TiMoZrC (P63mc)

This crystal was modelled from TiMoAlC (P63mc; itself made from Nb2AlC by substitution) by replacing Al by Zr.

Method
Structure relaxed by PBEsol in a DFT program. Relaxed separately: the machine-learned potential MACE-MPA-0.

Computing times, on virtual CPUs of a shared Intel Xeon (Granite Rapids) server
Method | k-points | One run
PBEsol | 14×14×3 | 58 s on 1 CPU
MACE-MPA-0 | n/a | under 1 s on 1 CPU
One run is the wall time to compute the 8-atom cell from scratch, at fixed geometry with those k-points, plus any analysis of its bands, orbitals and charges, which differs between methods.

A machine-learned potential finds that this structure, once disturbed, distorts and gains at least 28 meV per atom. The density of states is a broadened average over interpolated bands, and can be 20% or more from the value at the Fermi level itself. The formation energy's elemental references include diamond-cubic C.

Structure
{"space_group": "P63mc (No. 186)", "abc_angstrom": [3.017, 3.017, 15.107], "angles": [90, 90, 120], "sites": [["C", "2a", 0, 0, 0.4999], ["Zr", "2b", 0.6667, 0.3333, 0.2517], ["Ti", "2b", 0.3333, 0.6667, 0.0763], ["Mo", "2b", 0.3333, 0.6667, 0.4221]]}

Stability
At 0 K, PBEsol finds it unstable, with imaginary vibration at the zone centre (down to 64i cm⁻¹).

Properties
Property | PBEsol | MACE-MPA-0
Formation energy (eV/atom) | −0.298 | −0.289
Volume per atom (Å³) | 14.88 | 15.19
Density of states at E_F (states/eV per atom) | 1.14 | n/a
Highest phonon at Γ (cm⁻¹) | 664 | 498

It has no band gap in PBEsol, and the states at the Fermi level are mainly Mo d, Zr d and Ti d.